Zr4Sn2CN (P-3m1)

Zr4Sn2CN was derived from Ti4Sn2CN (P-3m1; itself made from Ti2AlC by substitution) by replacing Ti by Zr.

Quantum ESPRESSO relaxed the cell in PBEsol, with GBRV 1.5 ultrasoft PBEsol pseudopotentials, cutoffs of 60 Ry for the orbitals and 480 Ry for the density, and Gaussian smearing of 0.1 eV. A copy was also relaxed with the machine-learned potential PET-OMat-S.

Computing times, on virtual CPUs of a shared server
Method | k-points | One run
PBEsol (Quantum ESPRESSO) | 14×14×3 | 2.3 min on 8 CPUs
SCAN (VASP) | 14×14×3 | not given
PET-OMat-S | n/a | under 1 s on 1 CPU
One run is the wall time to compute the 8-atom cell from scratch, at fixed geometry with those k-points, plus any analysis of its bands, orbitals and charges, which differs between methods.

The density of states is a broadened average over interpolated bands, and can be 20% or more from the value at the Fermi level itself. The formation energy's elemental references include diamond-cubic C.

data_Zr4Sn2CN
_symmetry_space_group_name_H-M 'P-3m1'
_symmetry_Int_Tables_number 164
_cell_length_a 3.304
_cell_length_b 3.304
_cell_length_c 14.555
_cell_angle_alpha 90
_cell_angle_beta 90
_cell_angle_gamma 120
loop_
_atom_site_label
_atom_site_fract_x
_atom_site_fract_y
_atom_site_fract_z
C1 0 0 0
N1 0 0 0.5
Zr1 0.3333 0.6667 0.0864
Zr2 0.3333 0.6667 0.4155
Sn1 0.6667 0.3333 0.2518

At 0 K, PET-OMat-S finds no imaginary vibration in a supercell of 32 atoms.

Formation energy (eV/atom): PBEsol gives −1.098, PET-OMat-S gives −1.008
Volume per atom (Å³): PBEsol gives 17.20, PET-OMat-S gives 17.82
Bulk modulus (GPa): PET-OMat-S gives 129
Density of states at E_F (states/eV per atom): PBEsol gives 0.41

It has no band gap in PBEsol, and the states at the Fermi level are mainly Zr d.